Relaxed structures: InAlN2

Biaxial strain was applied to InAlN2 in the (001) plane. Positive strain is tensile. Indices refer to the conventional cell of the ordered crystal (Cm). The atoms and the rest of the lattice relaxed, so that the only stress is the imposed one.

InAlN2 (Cm), -0.8% biaxial strain in the (001) plane, relaxed in PBEsol:
{"group": "Cm", "cell": {"a": 12.076, "b": 3.277, "c": 7.967, "beta": 104.7}, "sites": [["Al", "2a", 0.1105, 0, 0.2318], ["Al", "2a", 0.2801, 0.5, 0.5433], ["Al", "2a", 0.3869, 0, 0.2799], ["In", "2a", 0.0568, 0, 0.5967], ["In", "2a", 0.2184, 0.5, 0.9501], ["In", "2a", 0.4424, 0, 0.8936], ["N", "2a", 0.0961, 0.5, 0.1028], ["N", "2a", 0.1682, 0.5, 0.6727], ["N", "2a", 0.2624, 0, 0.4018], ["N", "2a", 0.3223, 0, 0.0429], ["N", "2a", 0.4196, 0.5, 0.718], ["N", "2a", 0.4763, 0.5, 0.3262]]}

InAlN2 (Cm), +0.8% biaxial strain in the (001) plane, relaxed in PBEsol:
{"group": "Cm", "cell": {"a": 12.271, "b": 3.33, "c": 7.871, "beta": 104.99}, "sites": [["Al", "2a", 0.1102, 0, 0.2318], ["Al", "2a", 0.2796, 0.5, 0.5429], ["Al", "2a", 0.3874, 0, 0.2809], ["In", "2a", 0.0575, 0, 0.5993], ["In", "2a", 0.2199, 0.5, 0.9528], ["In", "2a", 0.4422, 0, 0.8934], ["N", "2a", 0.0964, 0.5, 0.1031], ["N", "2a", 0.167, 0.5, 0.6706], ["N", "2a", 0.2627, 0, 0.4018], ["N", "2a", 0.3217, 0, 0.041], ["N", "2a", 0.4195, 0.5, 0.7179], ["N", "2a", 0.4758, 0.5, 0.3245]]}

InAlN2 (Cm), +1.6% biaxial strain in the (001) plane, relaxed in PBEsol:
{"group": "Cm", "cell": {"a": 12.368, "b": 3.357, "c": 7.823, "beta": 105.15}, "sites": [["Al", "2a", 0.1101, 0, 0.2318], ["Al", "2a", 0.2794, 0.5, 0.5427], ["Al", "2a", 0.3876, 0, 0.2814], ["In", "2a", 0.0579, 0, 0.6005], ["In", "2a", 0.2205, 0.5, 0.9542], ["In", "2a", 0.4421, 0, 0.8933], ["N", "2a", 0.0966, 0.5, 0.1033], ["N", "2a", 0.1664, 0.5, 0.6695], ["N", "2a", 0.2629, 0, 0.4019], ["N", "2a", 0.3213, 0, 0.0399], ["N", "2a", 0.4195, 0.5, 0.7179], ["N", "2a", 0.4756, 0.5, 0.3236]]}

InAlN2 (Cm), +1.6% biaxial strain in the (001) plane, other dimensions held, relaxed in PBEsol:
{"group": "Cm", "cell": {"a": 12.368, "b": 3.357, "c": 7.927, "beta": 105.07}, "sites": [["Al", "2a", 0.1102, 0, 0.2316], ["Al", "2a", 0.2794, 0.5, 0.5434], ["Al", "2a", 0.3874, 0, 0.2806], ["In", "2a", 0.0574, 0, 0.5994], ["In", "2a", 0.2203, 0.5, 0.9532], ["In", "2a", 0.4421, 0, 0.8932], ["N", "2a", 0.0966, 0.5, 0.1027], ["N", "2a", 0.1667, 0.5, 0.6706], ["N", "2a", 0.2627, 0, 0.4019], ["N", "2a", 0.3218, 0, 0.0407], ["N", "2a", 0.4195, 0.5, 0.7181], ["N", "2a", 0.476, 0.5, 0.3246]]}
